Relaxed structures: YNi

Films of YNi with (010) faces were cut to different thicknesses. Each has the bulk's composition, and bare surfaces. The in-plane lattice was held at the bulk's, and all atoms relaxed.

The (010) surface of YNi (Pnma), 4.1 Å film, relaxed in PBE (CP2K):
8
Lattice="5.4962 0 0 0 7.1564 0 0 0 15.0391" pbc="T T F"
Y 0.683 2.274 6.466
Y 2.065 5.852 6.466
Ni 3.607 3.28 6.798
Ni 4.637 6.859 6.798
Ni 0.859 0.298 8.241
Ni 1.889 3.876 8.241
Y 3.431 1.304 8.573
Y 4.814 4.883 8.573

The (010) surface of YNi (Pnma), 6.1 Å film, relaxed in PBE (CP2K):
12
Lattice="5.4962 0 0 0 7.1564 0 0 0 17.0783" pbc="T T F"
Y 0.691 2.278 6.542
Y 2.057 5.856 6.542
Ni 3.362 3.321 6.679
Ni 4.883 6.899 6.679
Ni 0.859 0.284 8.539
Y 3.485 1.285 8.539
Ni 1.889 3.862 8.539
Y 4.76 4.863 8.539
Ni 3.362 3.321 10.399
Ni 4.883 6.899 10.399
Y 0.691 2.278 10.537
Y 2.057 5.856 10.537

The (010) surface of YNi (Pnma), 8.2 Å film, relaxed in PBEsol (Quantum ESPRESSO):
16
Lattice="5.3975 0 0 0 7.0262 0 0 0 19.1174" pbc="T T F"
Y 0.682 2.216 6.548
Y 2.017 5.729 6.548
Ni 3.395 3.24 6.699
Ni 4.702 6.753 6.699
Ni 0.735 0.257 8.487
Ni 1.964 3.77 8.487
Y 3.407 1.261 8.569
Y 4.689 4.774 8.569
Y 0.708 2.252 10.548
Y 1.991 5.765 10.548
Ni 3.434 3.256 10.63
Ni 4.662 6.769 10.63
Ni 0.696 0.273 12.418
Ni 2.003 3.786 12.418
Y 3.38 1.298 12.569
Y 4.716 4.811 12.569

The (010) surface of YNi (Pnma), 8.2 Å film, relaxed in r2SCAN (GPAW):
16
Lattice="5.4774 0 0 0 7.1768 0 0 0 19.1174" pbc="T T F"
Y 0.676 2.266 6.541
Y 2.063 5.855 6.541
Ni 3.416 3.318 6.714
Ni 4.8 6.906 6.714
Ni 0.737 0.26 8.479
Ni 2.001 3.849 8.479
Y 3.447 1.291 8.567
Y 4.769 4.879 8.567
Y 0.709 2.298 10.55
Ni 3.476 3.328 10.638
Y 2.03 5.886 10.55
Ni 4.74 6.916 10.638
Ni 0.677 0.27 12.403
Ni 2.061 3.859 12.403
Y 3.414 1.322 12.576
Y 4.802 4.91 12.576
